BaMnPAs (I4/mmm)

BaMnPAs was built from BaMnPSb (I4/mmm; itself made from BaMnSb2 by substitution) by replacing Sb by As.

We optimised the atoms and lattice with plane-wave PBEsol in VASP, keeping the symmetry. We then ran TPSS (VASP) on the result. For comparison we relaxed it with the machine-learned potential SevenNet-0.

Computing times, on virtual CPUs of a shared server
Method | k-points | One run
PBEsol (VASP) | 8×8×8 | 3 min on 4 CPUs
TPSS (VASP) | 8×8×8 | 34 min on 8 CPUs
SevenNet-0 | n/a | under 1 s on 1 CPU
One run is the wall time to compute the 8-atom cell from scratch, at fixed geometry with those k-points, plus any analysis of its bands, orbitals and charges, which differs between methods.

A machine-learned potential finds that this structure, once disturbed, distorts and gains at least 7 meV per atom. The density of states is a broadened average over interpolated bands, and can be 20% or more from the value at the Fermi level itself. The orbitals' densities at the program's own Fermi level add up to more than the PBEsol density of states. Two such values in three are over 10% too low, and some by half. The formation energy's elemental references include antiferromagnetic fcc Mn and orthorhombic P. Bulk BaMnPAs was computed with one antiparallel order, which can lower its symmetry. At its relaxed geometry under PBEsol, the parallel order ends about 110 meV per magnetic atom higher, and no other order was tried.

Property | Method and value
Formation energy (eV/atom) | PBEsol gives −0.742, SevenNet-0 gives −0.746
Volume per atom (Å³) | PBEsol gives 22.15, SevenNet-0 gives 22.54
Density of states at E_F (states/eV per atom) | PBEsol gives 0.38, TPSS gives 0.26

It has no band gap in PBEsol, and the states at the Fermi level are mainly Mn d.

At 0 K, SevenNet-0 finds it unstable, with imaginary vibration at the zone centre (down to 169i cm⁻¹).

data_BaMnPAs
_symmetry_space_group_name_H-M 'I4/mmm'
_symmetry_Int_Tables_number 139
_cell_length_a 3.92
_cell_length_b 3.92
_cell_length_c 23.068
_cell_angle_alpha 90
_cell_angle_beta 90
_cell_angle_gamma 90
loop_
_atom_site_label
_atom_site_fract_x
_atom_site_fract_y
_atom_site_fract_z
P1 0 0 0.305
Mn1 0 0.5 0.25
As1 0 0.5 0
Ba1 0 0 0.1152